Au2Al2SeS3 (P1)

Au2Al2SeS3 was built from AuAlS2 (C2/c) by replacing 25% of the S by Se in an ordered pattern.

How was it computed?
r2SCAN: meta-GGA DFT (our DFT code), gave the structure
HSE06: hybrid DFT (VASP), at the r2SCAN geometry
PBEsol: plane-wave DFT (our DFT code), relaxed for itself

Computing times, on virtual CPUs of a shared AMD EPYC server
Method | k-points | One run
r2SCAN (our DFT code) | 7×4×7 | 2.6 min on 1 CPU
PBEsol (our DFT code) | 7×4×7 | 94 s on 1 CPU
r2SCAN+rVV10 (VASP) | 7×4×7 | not given
rMS-RPBEl (VASP) | 7×4×7 | not given
HSE06 (VASP) | 4×2×4 | not given
DD-RSH-CAM (VASP) | 4×2×4 | not given
RPA@r2SCAN (VASP) | n/a | not given
One run is the wall time to compute the 8-atom cell from scratch, at fixed geometry with those k-points, plus any analysis of its bands, orbitals and charges, which differs between methods. One run of DD-RSH-CAM (VASP) leaves out the run for its permittivity. The RPA's time for a cell covers about twenty starts of its program, on the primitive cell and several k-meshes, which count as one run.

The formation energy's elemental references include the S8 molecule.

Where are the atoms?
data_Au2Al2SeS3
_symmetry_space_group_name_H-M 'P1'
_symmetry_Int_Tables_number 1
_cell_length_a 3.614
_cell_length_b 6.23
_cell_length_c 7.506
_cell_angle_alpha 106.97
_cell_angle_beta 101.89
_cell_angle_gamma 90.25
loop_
_atom_site_label
_atom_site_fract_x
_atom_site_fract_y
_atom_site_fract_z
Al1 0.5041 0.5056 0.5031
Al2 0.0097 0.9973 0.5068
Se1 0.3993 0.1016 0.3055
S1 0.6047 0.8948 0.6846
S2 0.0558 0.3947 0.6854
S3 0.9474 0.6073 0.3213
Au1 0.9988 0.5018 0.0027
Au2 0.9801 0.9967 0.9907

What does the calculation predict?
Property | Method and value
Band gap (eV) | r2SCAN gives 1.08, HSE06 gives 1.49, PBEsol gives 0.56
Formation energy (eV/atom) | r2SCAN gives −0.775, PBEsol gives −0.661
Volume per atom (Å³) | r2SCAN gives 19.72, PBEsol gives 19.31
Mean static permittivity | r2SCAN gives 12.0

In r2SCAN the gap is indirect; the valence edge is mainly Au d and S p; the conduction edge is mainly Au p and Al s. The hybrid DD-RSH-CAM in the program VASP disagrees on the band gap, giving 1.92 eV.

What is known of its stability?
At 0 K, r2SCAN finds no imaginary vibration at the zone centre. Its r2SCAN energy of mixing from AuAlS2 and AuAlSe2 in the C2/c structure is +9 meV/atom. The RPA's numerical error is about 5 meV per atom in a crystal with a clear gap and 15 in one without, or at times three times that, so it doesn't resolve smaller differences. In RPA@r2SCAN (VASP), at the r2SCAN geometry, this crystal's formation energy from the elements is −0.858 eV/atom.